Computed properties of CuMnTe2 (P-4m2)

The starting structure is a calculated one from the Alexandria database (agm005750771).

Method
The geometry is from r2SCAN (our DFT code, 500 eV cutoff) under symmetry constraints. Values from PBEsol (our DFT code) and the machine-learned potential MACE-MPA-0 follow a separate relaxation.

Computing times, on virtual CPUs of a shared AMD EPYC server
Method | k-points | One run
r2SCAN (our DFT code) | 8×8×6 | 95 s on 1 CPU
r2SCAN (VASP) | 8×8×6 | not given
PBEsol (our DFT code) | 8×8×6 | 61 s on 1 CPU
MS-B86bl (VASP) | 8×8×6 | not given
LAK (VASP) | 8×8×6 | not given
HSE06 (our DFT code) | 5×5×3 | 48 s on 2 CPUs
MACE-MPA-0 | n/a | under 1 s on 1 CPU
PBEsol+DMFT (w2dynamics) | 8×8×6 | not given
One run is the wall time to compute the 4-atom cell from scratch, at fixed geometry with those k-points, plus any analysis of its bands, orbitals and charges, which differs between methods. DMFT's k-points and times are for primitive cells, which can have fewer atoms, and one run covers its bands and all the iterations of its loop.

The formation energy's elemental references include antiferromagnetic fcc Mn. The density of states is a broadened average over interpolated bands, and can be 20% or more from the value at the Fermi level itself. Bulk CuMnTe2 was computed with parallel spins. At its relaxed geometry under PBEsol, the lower of two antiparallel starts ends about 70 meV per magnetic atom higher, and no other order was tried.

Structure
The crystal is tetragonal, P-4m2 (No. 115), with a = 4.278 Å, c = 6.060 Å. Its sites are Mn 1c (1/2, 1/2, 1/2); Cu 1a (0, 0, 0); Te 2g (1/2, 0, 0.234).

Properties
Property | r2SCAN | PBEsol | MACE-MPA-0
Formation energy (eV/atom) | −0.303 | 0.031 | −0.143
Bulk modulus (GPa) | n/a | 56 | 46
Density of states within 0.4 eV of E_F (states/eV per atom) | 0.45 | 0.41 | n/a

Stability
At 0 K, PBEsol finds no imaginary vibration at the zone centre.